Trigonal Pb2ZnS3 from first principles

This crystal was modelled from Cd2ZnS3 (P3m1; itself made from CdS by substitution) by replacing Cd by Pb.

Method
The geometry is from PBE (VASP, 450 eV cutoff) under symmetry constraints. Single-point runs followed with G0W0@LDA (ABINIT). Values from the machine-learned potential MACE-MPA-0 follow a separate relaxation.

Computing times, on virtual CPUs of a shared server
Method | k-points | One run
PBE (VASP) | 7×7×2 | not given
MS2 (GPAW) | 7×7×2 | 10 min on 2 CPUs
HSE06 (VASP) | 4×4×1 | not given
G0W0@LDA (ABINIT) | 3×3×1 | not given
G0W0@PBE (VASP) | 3×3×1 | not given
MACE-MPA-0 | n/a | under 1 s on 1 CPU
One run is the wall time to compute the 6-atom cell from scratch, at fixed geometry with those k-points, plus any analysis of its bands, orbitals and charges, which differs between methods.

The cell's proportions changed by 29% as it relaxed. A machine-learned potential finds that this structure, once disturbed, distorts and gains at least 91 meV per atom. The G0W0@LDA k-mesh misses a band edge, which was reached by a step of 0.50 eV along the PBE bands. Spin-orbit coupling is left out of the properties listed below, though the crystal holds Pb. The formation energy's elemental references include the S8 molecule.

Properties
Method | Band gap (eV) | Formation energy (eV/atom) | Volume per atom (Å³) | Harmonic-mean electron mass (m_e)
PBE | 0.96 | −0.465 | 29.47 | 0.557
G0W0@LDA | 1.66 | n/a | n/a | n/a
MACE-MPA-0 | n/a | −0.462 | 29.49 | n/a

In PBE the gap is indirect; the valence edge is mainly S p; the conduction edge is mainly Pb p and S p.

Stability
At 0 K, PBE finds a vibration that is very soft or unstable.

Structure
{"space_group": "P3m1 (No. 156)", "abc_angstrom": [4, 4, 12.759], "angles": [90, 90, 120], "sites": [["S", "1a", 0, 0, 0.2937], ["S", "1c", 0.6667, 0.3333, 0.5352], ["S", "1b", 0.3333, 0.6667, 0.9097], ["Zn", "1c", 0.6667, 0.3333, 0.3365], ["Pb", "1a", 0, 0, 0.0254], ["Pb", "1b", 0.3333, 0.6667, 0.6495]]}